Relaxed structures: YCu3P2

Films of YCu3P2 with (11-20) faces were cut to different thicknesses. Each has the bulk's composition, and bare surfaces. Indices refer to the conventional cell of the ordered crystal (P-3m1). The in-plane lattice was held at the bulk's, and all atoms relaxed.

YCu3P2 (P-3m1), relaxed in r2SCAN+rVV10:
{"group": "P-3m1", "cell": {"a": 3.943, "c": 6.56}, "sites": [["Cu", "1b", 0, 0, 0.5], ["Cu", "2d", "1/3", "2/3", 0.3394], ["P", "2d", "1/3", "2/3", 0.7411], ["Y", "1a", 0, 0, 0]]}

The (11-20) surface of YCu3P2 (P-3m1), 3.9 Å film, relaxed in r2SCAN:
12
Lattice="6.5971 0 0 0 6.8478 0 0 0 14.9639" pbc="T T F"
Cu 3.299 3.424 6.185
P 1.827 1.447 6.378
P 4.77 5.401 6.378
Cu 4.109 0.923 6.601
Cu 2.488 5.925 6.601
Y 0 3.424 7.021
Y 0 0 7.943
Cu 2.488 2.501 8.363
Cu 4.109 4.347 8.363
P 4.77 1.977 8.586
P 1.827 4.871 8.586
Cu 3.299 0 8.779

The (11-20) surface of YCu3P2 (P-3m1), 3.9 Å film, relaxed in PBEsol:
12
Lattice="6.4817 0 0 0 6.8028 0 0 0 14.9639" pbc="T T F"
Cu 3.241 3.401 6.242
P 1.804 1.412 6.402
P 4.677 5.391 6.402
Cu 4.073 0.923 6.564
Cu 2.409 5.88 6.564
Y 0 3.401 6.985
Y 0 0 7.979
Cu 2.409 2.479 8.4
Cu 4.073 4.324 8.4
P 4.677 1.99 8.561
P 1.804 4.813 8.561
Cu 3.241 0 8.722

The (11-20) surface of YCu3P2 (P-3m1), 3.9 Å film, relaxed in r2SCAN+rVV10:
12
Lattice="6.5603 0 0 0 6.83 0 0 0 14.9639" pbc="T T F"
Cu 3.28 3.415 6.195
P 1.817 1.436 6.376
P 4.743 5.394 6.376
Cu 4.093 0.925 6.598
Cu 2.467 5.905 6.598
Y 0 3.415 7.007
Y 0 0 7.956
Cu 2.467 2.49 8.366
Cu 4.093 4.34 8.366
P 4.743 1.979 8.588
P 1.817 4.851 8.588
Cu 3.28 0 8.769

The (11-20) surface of YCu3P2 (P-3m1), 5.9 Å film, relaxed in r2SCAN:
18
Lattice="6.5971 0 0 0 6.8478 0 0 0 16.9278" pbc="T T F"
P 1.813 1.287 6.323
P 4.784 5.561 6.323
Cu 4.167 1 6.545
Cu 2.43 5.847 6.545
Y 0 3.424 6.562
Cu 3.299 3.424 6.767
Y 0 0 8.464
Cu 3.299 0 8.464
Cu 2 2.147 8.464
P 4.909 2.293 8.464
P 1.688 4.555 8.464
Cu 4.597 4.701 8.464
Cu 3.299 3.424 10.16
Cu 4.167 1 10.383
Y 0 3.424 10.366
Cu 2.43 5.847 10.383
P 1.813 1.287 10.605
P 4.784 5.561 10.605

The (11-20) surface of YCu3P2 (P-3m1), 5.9 Å film, relaxed in PBEsol:
18
Lattice="6.4817 0 0 0 6.8028 0 0 0 16.9278" pbc="T T F"
P 1.794 1.283 6.332
P 4.688 5.52 6.332
Cu 4.133 0.999 6.548
Cu 2.349 5.804 6.548
Y 0 3.401 6.569
Cu 3.241 3.401 6.73
Y 0 0 8.464
Cu 3.241 0 8.464
Cu 1.972 2.151 8.464
P 4.8 2.272 8.464
P 1.682 4.531 8.464
Cu 4.509 4.652 8.464
Cu 3.241 3.401 10.198
Cu 4.133 0.999 10.38
Y 0 3.401 10.358
Cu 2.349 5.804 10.38
P 1.794 1.283 10.596
P 4.688 5.52 10.596

The (11-20) surface of YCu3P2 (P-3m1), 5.9 Å film, relaxed in r2SCAN+rVV10:
18
Lattice="6.5603 0 0 0 6.83 0 0 0 16.9278" pbc="T T F"
P 1.8 1.278 6.324
P 4.761 5.552 6.324
Cu 4.151 1.003 6.55
Cu 2.41 5.827 6.55
Y 0 3.415 6.558
Cu 3.28 3.415 6.767
Y 0 0 8.464
Cu 3.28 0 8.464
Cu 1.993 2.141 8.464
P 4.878 2.29 8.464
P 1.683 4.54 8.464
Cu 4.567 4.689 8.464
Cu 3.28 3.415 10.161
Cu 4.151 1.003 10.378
Y 0 3.415 10.37
Cu 2.41 5.827 10.378
P 1.8 1.278 10.603
P 4.761 5.552 10.603

The (11-20) surface of YCu3P2 (P-3m1), 7.9 Å film, relaxed in r2SCAN:
24
Lattice="6.5971 0 0 0 6.8478 0 0 0 18.8916" pbc="T T F"
P 1.784 1.268 6.333
P 4.813 5.58 6.333
Y 0 3.424 6.567
Cu 4.067 0.958 6.772
Cu 3.299 3.424 6.837
Cu 2.531 5.89 6.772
Y 0 0 8.264
P 4.944 2.345 8.409
P 1.653 4.503 8.409
Cu 1.945 2.114 8.465
Cu 4.652 4.734 8.465
Cu 3.299 0 8.965
Cu 3.299 3.424 9.926
Cu 4.652 1.31 10.426
Cu 1.945 5.538 10.426
P 1.653 1.079 10.483
P 4.944 5.769 10.483
Y 0 3.424 10.628
Cu 3.299 0 12.054
Cu 2.531 2.466 12.12
Cu 4.067 4.382 12.12
Y 0 0 12.325
P 4.813 2.156 12.559
P 1.784 4.692 12.559

The (11-20) surface of YCu3P2 (P-3m1), 7.9 Å film, relaxed in PBEsol:
24
Lattice="6.4817 0 0 0 6.8028 0 0 0 18.8916" pbc="T T F"
P 1.758 1.265 6.347
P 4.724 5.537 6.347
Y 0 3.401 6.585
Cu 4.028 0.952 6.754
Cu 3.241 3.401 6.807
Cu 2.454 5.851 6.754
Y 0 0 8.295
P 4.848 2.328 8.417
P 1.634 4.475 8.417
Cu 1.914 2.117 8.471
Cu 4.568 4.686 8.471
Cu 3.241 0 8.918
Cu 3.241 3.401 9.974
Cu 4.568 1.285 10.42
Cu 1.914 5.518 10.42
P 1.634 1.073 10.474
P 4.848 5.73 10.474
Y 0 3.401 10.597
Cu 3.241 0 12.085
Cu 2.454 2.45 12.137
Cu 4.028 4.353 12.137
Y 0 0 12.307
P 4.724 2.136 12.545
P 1.758 4.667 12.545

The (11-20) surface of YCu3P2 (P-3m1), 7.9 Å film, relaxed in r2SCAN+rVV10:
24
Lattice="6.5603 0 0 0 6.83 0 0 0 18.8916" pbc="T T F"
P 1.772 1.262 6.332
P 4.788 5.568 6.332
Y 0 3.415 6.566
Cu 4.051 0.957 6.772
Cu 3.28 3.415 6.826
Cu 2.51 5.873 6.772
Y 0 0 8.275
P 4.915 2.34 8.413
P 1.645 4.49 8.413
Cu 1.945 2.109 8.463
Cu 4.615 4.721 8.463
Cu 3.28 0 8.954
Cu 3.28 3.415 9.938
Cu 4.615 1.306 10.429
Cu 1.945 5.524 10.429
P 1.645 1.075 10.478
P 4.915 5.755 10.478
Y 0 3.415 10.617
Cu 3.28 0 12.066
Cu 2.51 2.458 12.119
Cu 4.051 4.372 12.119
Y 0 0 12.326
P 4.788 2.153 12.56
P 1.772 4.677 12.56
